Orthorhombic NbMo3O8 from first principles

NbMo3O8 was built from NbTi3O8 (C222; itself made from TiO2 by substitution) by replacing Ti by Mo. The last PBEsol run on this cell left a force of 0.36 eV/Å and a stress of 3.0 GPa, so it isn't at rest in the electronic state that this run found.

Method
VASP relaxed the cell in PBEsol, with PBE PAW potentials (O, Nb_sv, Mo_sv), a 520 eV cutoff, Gaussian smearing of 0.1 eV. A copy was also relaxed with the machine-learned potential SevenNet-l3i5.

Computing times, on virtual CPUs of a shared server
Method | k-points | One run
PBEsol (VASP) | 7×7×6 | 3.4 min on 12 CPUs
SevenNet-l3i5 | n/a | under 1 s on 1 CPU
One run is the wall time to compute the 12-atom cell from scratch, at fixed geometry with those k-points, plus any analysis of its bands, orbitals and charges, which differs between methods.

PBEsol often misses the gap of magnetic compounds like this one. The density of states is a broadened average over interpolated bands, and can be 20% or more from the value at the Fermi level itself. The spins were started parallel, and another order may lie lower. A review of the runs doubts the spin moment per atom, density of states and formation energy from PBEsol (VASP), as the run may have ended in a false, metastable or unconverged electronic or spin state.

Structure
The crystal is orthorhombic (C222). Its primitive cell in extended XYZ format, in Å:
12
Lattice="2.7794 -4.9514 0 2.7794 4.9514 0 0 0 5.5563" pbc="T T T"
O 4.155 0.396 4.158
O 2.779 2.904 0
O 1.404 -0.396 4.158
O 2.779 -2.904 0
O 1.404 0.396 1.398
O 2.779 -2.028 2.778
O 4.155 -0.396 1.398
O 2.779 2.028 2.778
Mo 0 0 0
Mo 1.39 -2.476 4.192
Mo 1.39 2.476 1.365
Nb 2.779 0 2.778

Stability
At 0 K, SevenNet-l3i5 finds no imaginary vibration at the zone centre.

Properties
Property | Method and value
Formation energy (eV/atom) | PBEsol gives −1.925
Spin moment per atom (μB) | PBEsol gives 0.32
Volume per atom (Å³) | PBEsol gives 12.74, SevenNet-l3i5 gives 13.95
Bulk modulus (GPa) | SevenNet-l3i5 gives 140
Density of states within 0.4 eV of E_F (states/eV per atom) | PBEsol gives 0.75

It has no band gap in PBEsol, and the states at the Fermi level are mainly Mo d. In Quantum ESPRESSO, PBEsol converged to another spin state. Local-orbital PBE in the program GPAW disagrees on the spin moment per atom, giving 0.53 μB.